Relaxed structures: RuFe2Ni

Films of RuFe2Ni with (110) faces were cut to different thicknesses. Each has the bulk's composition, and bare surfaces. The in-plane lattice was held at the bulk's, and all atoms relaxed.

The (110) surface of RuFe2Ni (P4/mmm), 8.4 Å film, spin-polarized, relaxed in PBEsol (VASP):
16
Lattice="5.1954 0 0 0 4.2146 0 0 0 19.3218" pbc="T T F"
Fe 1.278 2.107 6.241
Fe 3.918 2.107 6.241
Ni 0 0 6.763
Ru 2.598 0 6.784
Ni 0 2.107 8.273
Ru 2.598 2.107 8.408
Fe 1.225 0 8.879
Fe 3.971 0 8.879
Fe 1.225 2.107 10.442
Fe 3.971 2.107 10.442
Ru 2.598 0 10.914
Ni 0 0 11.049
Ru 2.598 2.107 12.538
Ni 0 2.107 12.559
Fe 1.278 0 13.081
Fe 3.918 0 13.081
